Relaxed structures: Pd3Au4AgSn8

In Pd3Au4AgSn8, one Sn atom in 24 (site 4 of 4) was replaced by Zn, Ga or Sb. All runs used one cell of 48 atoms, in which the atoms and the lattice relaxed.

Pd3Au4AgSn8 (P-3m1), relaxed in r2SCAN:
{"group": "P-3m1", "cell": {"a": 4.219, "c": 22.536}, "sites": [["Ag", "1a", 0, 0, 0], ["Au", "2c", 0, 0, 0.1281], ["Au", "2c", 0, 0, 0.3762], ["Pd", "1b", 0, 0, 0.5], ["Pd", "2c", 0, 0, 0.2525], ["Sn", "2d", "1/3", "2/3", 0.0673], ["Sn", "2d", "1/3", "2/3", 0.3109], ["Sn", "2d", "1/3", "2/3", 0.5579], ["Sn", "2d", "1/3", "2/3", 0.8047]]}

Pd3Au4AgSn8 (P-3m1), relaxed in PBEsol:
{"group": "P-3m1", "cell": {"a": 4.199, "c": 22.303}, "sites": [["Ag", "1a", 0, 0, 0], ["Au", "2c", 0, 0, 0.1278], ["Au", "2c", 0, 0, 0.3761], ["Pd", "1b", 0, 0, 0.5], ["Pd", "2c", 0, 0, 0.2524], ["Sn", "2d", "1/3", "2/3", 0.0663], ["Sn", "2d", "1/3", "2/3", 0.3107], ["Sn", "2d", "1/3", "2/3", 0.5579], ["Sn", "2d", "1/3", "2/3", 0.805]]}

Pd3Au4AgSn8 (P-3m1), relaxed in HSE06:
{"group": "P-3m1", "cell": {"a": 4.215, "c": 22.518}, "sites": [["Ag", "1a", 0, 0, 0], ["Au", "2c", 0, 0, 0.1282], ["Au", "2c", 0, 0, 0.3761], ["Pd", "1b", 0, 0, 0.5], ["Pd", "2c", 0, 0, 0.2524], ["Sn", "2d", "1/3", "2/3", 0.1955], ["Sn", "2d", "1/3", "2/3", 0.4422], ["Sn", "2d", "1/3", "2/3", 0.6891], ["Sn", "2d", "1/3", "2/3", 0.9322]]}

Zn substituting for Sn (site 4 of 4) in Pd3Au4AgSn8 (P-3m1), 1 in 24, relaxed in r2SCAN:
{"group": "P31m", "cell": {"a": 7.298, "c": 22.452}, "sites": [["Ag", "3c", 0, 0.3289, 0.0003], ["Au", "3c", 0, 0.3254, 0.3779], ["Au", "3c", 0, 0.3323, 0.1292], ["Au", "3c", 0, 0.337, 0.8715], ["Au", "3c", 0, 0.3402, 0.6224], ["Pd", "3c", 0, 0.317, 0.4989], ["Pd", "3c", 0, 0.3278, 0.7463], ["Pd", "3c", 0, 0.3365, 0.2542], ["Sn", "1a", 0, 0, 0.1977], ["Sn", "1a", 0, 0, 0.6846], ["Sn", "1a", 0, 0, 0.9299], ["Sn", "2b", "1/3", "2/3", 0.1963], ["Sn", "2b", "1/3", "2/3", 0.4429], ["Sn", "2b", "1/3", "2/3", 0.6896], ["Sn", "2b", "1/3", "2/3", 0.9336], ["Sn", "3c", 0, 0.664, 0.556], ["Sn", "3c", 0, 0.6654, 0.8041], ["Sn", "3c", 0, 0.6655, 0.0683], ["Sn", "3c", 0, 0.6683, 0.3122], ["Zn", "1a", 0, 0, 0.4395]]}

Zn substituting for Sn (site 4 of 4) in Pd3Au4AgSn8 (P-3m1), 1 in 24, relaxed in PBEsol:
{"group": "P31m", "cell": {"a": 7.266, "c": 22.197}, "sites": [["Ag", "3c", 0, 0.3295, 0.0003], ["Au", "3c", 0, 0.3245, 0.3778], ["Au", "3c", 0, 0.3325, 0.1289], ["Au", "3c", 0, 0.3368, 0.8717], ["Au", "3c", 0, 0.3394, 0.6224], ["Pd", "3c", 0, 0.3183, 0.4991], ["Pd", "3c", 0, 0.3285, 0.7463], ["Pd", "3c", 0, 0.3357, 0.2541], ["Sn", "1a", 0, 0, 0.1974], ["Sn", "1a", 0, 0, 0.6851], ["Sn", "1a", 0, 0, 0.9313], ["Sn", "2b", "1/3", "2/3", 0.1962], ["Sn", "2b", "1/3", "2/3", 0.4427], ["Sn", "2b", "1/3", "2/3", 0.6895], ["Sn", "2b", "1/3", "2/3", 0.9346], ["Sn", "3c", 0, 0.664, 0.5559], ["Sn", "3c", 0, 0.6655, 0.0671], ["Sn", "3c", 0, 0.6657, 0.8042], ["Sn", "3c", 0, 0.6671, 0.3123], ["Zn", "1a", 0, 0, 0.4397]]}

Zn substituting for Sn (site 4 of 4) in Pd3Au4AgSn8 (P-3m1), 1 in 24, relaxed in HSE06:
{"group": "P31m", "cell": {"a": 7.288, "c": 22.47}, "sites": [["Ag", "3c", 0, 0.3213, 0.0001], ["Au", "3c", 0, 0.3293, 0.3775], ["Au", "3c", 0, 0.3319, 0.129], ["Au", "3c", 0, 0.3423, 0.8716], ["Au", "3c", 0, 0.3434, 0.6227], ["Pd", "3c", 0, 0.3173, 0.4991], ["Pd", "3c", 0, 0.3237, 0.7467], ["Pd", "3c", 0, 0.336, 0.2537], ["Sn", "1a", 0, 0, 0.1975], ["Sn", "1a", 0, 0, 0.6829], ["Sn", "1a", 0, 0, 0.9256], ["Sn", "2b", "1/3", "2/3", 0.1966], ["Sn", "2b", "1/3", "2/3", 0.4434], ["Sn", "2b", "1/3", "2/3", 0.6908], ["Sn", "2b", "1/3", "2/3", 0.9351], ["Sn", "3c", 0, 0.6628, 0.0686], ["Sn", "3c", 0, 0.6648, 0.8039], ["Sn", "3c", 0, 0.665, 0.5562], ["Sn", "3c", 0, 0.6696, 0.3118], ["Zn", "1a", 0, 0, 0.439]]}

Ga substituting for Sn (site 4 of 4) in Pd3Au4AgSn8 (P-3m1), 1 in 24, relaxed in r2SCAN:
{"group": "P31m", "cell": {"a": 7.295, "c": 22.477}, "sites": [["Ag", "3c", 0, 0.3289, 0.0002], ["Au", "3c", 0, 0.3249, 0.3775], ["Au", "3c", 0, 0.3331, 0.1289], ["Au", "3c", 0, 0.3372, 0.8716], ["Au", "3c", 0, 0.3391, 0.6225], ["Ga", "1a", 0, 0, 0.4393], ["Pd", "3c", 0, 0.312, 0.4986], ["Pd", "3c", 0, 0.3278, 0.7466], ["Pd", "3c", 0, 0.3335, 0.254], ["Sn", "1a", 0, 0, 0.1964], ["Sn", "1a", 0, 0, 0.6849], ["Sn", "1a", 0, 0, 0.93], ["Sn", "2b", "1/3", "2/3", 0.1963], ["Sn", "2b", "1/3", "2/3", 0.4436], ["Sn", "2b", "1/3", "2/3", 0.6899], ["Sn", "2b", "1/3", "2/3", 0.9337], ["Sn", "3c", 0, 0.6615, 0.5569], ["Sn", "3c", 0, 0.6654, 0.8041], ["Sn", "3c", 0, 0.6655, 0.3119], ["Sn", "3c", 0, 0.6656, 0.0682]]}

Ga substituting for Sn (site 4 of 4) in Pd3Au4AgSn8 (P-3m1), 1 in 24, relaxed in PBEsol:
{"group": "P31m", "cell": {"a": 7.263, "c": 22.227}, "sites": [["Ag", "3c", 0, 0.3304, 0.0002], ["Au", "3c", 0, 0.3228, 0.3775], ["Au", "3c", 0, 0.3328, 0.1287], ["Au", "3c", 0, 0.336, 0.8718], ["Au", "3c", 0, 0.3374, 0.6225], ["Ga", "1a", 0, 0, 0.4408], ["Pd", "3c", 0, 0.3157, 0.4987], ["Pd", "3c", 0, 0.3295, 0.7467], ["Pd", "3c", 0, 0.3338, 0.2539], ["Sn", "1a", 0, 0, 0.1965], ["Sn", "1a", 0, 0, 0.6859], ["Sn", "1a", 0, 0, 0.9319], ["Sn", "2b", "1/3", "2/3", 0.196], ["Sn", "2b", "1/3", "2/3", 0.4429], ["Sn", "2b", "1/3", "2/3", 0.6895], ["Sn", "2b", "1/3", "2/3", 0.9344], ["Sn", "3c", 0, 0.662, 0.5566], ["Sn", "3c", 0, 0.6646, 0.3119], ["Sn", "3c", 0, 0.6658, 0.067], ["Sn", "3c", 0, 0.6658, 0.8043]]}

Ga substituting for Sn (site 4 of 4) in Pd3Au4AgSn8 (P-3m1), 1 in 24, relaxed in HSE06:
{"group": "P31m", "cell": {"a": 7.283, "c": 22.489}, "sites": [["Ag", "3c", 0, 0.3149, 0.9999], ["Au", "3c", 0, 0.3329, 0.3773], ["Au", "3c", 0, 0.3345, 0.1288], ["Au", "3c", 0, 0.344, 0.6229], ["Au", "3c", 0, 0.3458, 0.8718], ["Ga", "1a", 0, 0, 0.435], ["Pd", "3c", 0, 0.3031, 0.4987], ["Pd", "3c", 0, 0.3207, 0.747], ["Pd", "3c", 0, 0.33, 0.2534], ["Sn", "1a", 0, 0, 0.1947], ["Sn", "1a", 0, 0, 0.6816], ["Sn", "1a", 0, 0, 0.9229], ["Sn", "2b", "1/3", "2/3", 0.1975], ["Sn", "2b", "1/3", "2/3", 0.4455], ["Sn", "2b", "1/3", "2/3", 0.692], ["Sn", "2b", "1/3", "2/3", 0.9366], ["Sn", "3c", 0, 0.6602, 0.5572], ["Sn", "3c", 0, 0.6622, 0.0684], ["Sn", "3c", 0, 0.6641, 0.8037], ["Sn", "3c", 0, 0.6672, 0.3117]]}

Sb substituting for Sn (site 4 of 4) in Pd3Au4AgSn8 (P-3m1), 1 in 24, relaxed in r2SCAN:
{"group": "P31m", "cell": {"a": 7.306, "c": 22.595}, "sites": [["Ag", "3c", 0, 0.3336, 0.9999], ["Au", "3c", 0, 0.33, 0.6242], ["Au", "3c", 0, 0.3328, 0.872], ["Au", "3c", 0, 0.3337, 0.128], ["Au", "3c", 0, 0.3354, 0.3757], ["Pd", "3c", 0, 0.3315, 0.2521], ["Pd", "3c", 0, 0.3341, 0.5002], ["Pd", "3c", 0, 0.3343, 0.7478], ["Sb", "1a", 0, 0, 0.443], ["Sn", "1a", 0, 0, 0.1939], ["Sn", "1a", 0, 0, 0.6907], ["Sn", "1a", 0, 0, 0.9329], ["Sn", "2b", "1/3", "2/3", 0.1949], ["Sn", "2b", "1/3", "2/3", 0.4421], ["Sn", "2b", "1/3", "2/3", 0.6891], ["Sn", "2b", "1/3", "2/3", 0.9326], ["Sn", "3c", 0, 0.6645, 0.5585], ["Sn", "3c", 0, 0.6655, 0.3102], ["Sn", "3c", 0, 0.6667, 0.0671], ["Sn", "3c", 0, 0.6668, 0.805]]}

Sb substituting for Sn (site 4 of 4) in Pd3Au4AgSn8 (P-3m1), 1 in 24, relaxed in PBEsol:
{"group": "P31m", "cell": {"a": 7.269, "c": 22.37}, "sites": [["Ag", "3c", 0, 0.3336, 0.9999], ["Au", "3c", 0, 0.3304, 0.6243], ["Au", "3c", 0, 0.3329, 0.8723], ["Au", "3c", 0, 0.3336, 0.1276], ["Au", "3c", 0, 0.3349, 0.3757], ["Pd", "3c", 0, 0.3318, 0.2518], ["Pd", "3c", 0, 0.3334, 0.5001], ["Pd", "3c", 0, 0.334, 0.7481], ["Sb", "1a", 0, 0, 0.4429], ["Sn", "1a", 0, 0, 0.1938], ["Sn", "1a", 0, 0, 0.6907], ["Sn", "1a", 0, 0, 0.934], ["Sn", "2b", "1/3", "2/3", 0.1946], ["Sn", "2b", "1/3", "2/3", 0.4422], ["Sn", "2b", "1/3", "2/3", 0.6894], ["Sn", "2b", "1/3", "2/3", 0.9337], ["Sn", "3c", 0, 0.6646, 0.5585], ["Sn", "3c", 0, 0.6657, 0.31], ["Sn", "3c", 0, 0.6667, 0.8052], ["Sn", "3c", 0, 0.6668, 0.066]]}

Sb substituting for Sn (site 4 of 4) in Pd3Au4AgSn8 (P-3m1), 1 in 24, relaxed in HSE06:
{"group": "P31m", "cell": {"a": 7.296, "c": 22.598}, "sites": [["Ag", "3c", 0, 0.3344, 0.9999], ["Au", "3c", 0, 0.329, 0.6241], ["Au", "3c", 0, 0.3321, 0.8718], ["Au", "3c", 0, 0.3336, 0.1282], ["Au", "3c", 0, 0.3337, 0.3759], ["Pd", "3c", 0, 0.3318, 0.2523], ["Pd", "3c", 0, 0.3341, 0.5001], ["Pd", "3c", 0, 0.3349, 0.7477], ["Sb", "1a", 0, 0, 0.4433], ["Sn", "1a", 0, 0, 0.1943], ["Sn", "1a", 0, 0, 0.6911], ["Sn", "1a", 0, 0, 0.9329], ["Sn", "2b", "1/3", "2/3", 0.1951], ["Sn", "2b", "1/3", "2/3", 0.4421], ["Sn", "2b", "1/3", "2/3", 0.6888], ["Sn", "2b", "1/3", "2/3", 0.9319], ["Sn", "3c", 0, 0.6641, 0.5584], ["Sn", "3c", 0, 0.665, 0.3103], ["Sn", "3c", 0, 0.6669, 0.8046], ["Sn", "3c", 0, 0.6671, 0.0676]]}
